Relaxed structures: WMoS3Se

In WMoS3Se, every W atom was replaced by Nb, Sn, Ta or Re. Each began in the structure of WMoS3Se, and the atoms and the lattice relaxed within its symmetry.

SnMoS3Se (P3m1), relaxed in PBE+D3(BJ) (GPAW) (doubtful):
{"group": "P3m1", "cell": {"a": 3.372, "c": 12.237}, "sites": [["Mo", "1a", 0, 0, 0.7469], ["S", "1a", 0, 0, 0.3938], ["S", "1c", "2/3", "1/3", 0.6244], ["S", "1c", "2/3", "1/3", 0.8692], ["Se", "1a", 0, 0, 0.1054], ["Sn", "1c", "2/3", "1/3", 0.2603]]}
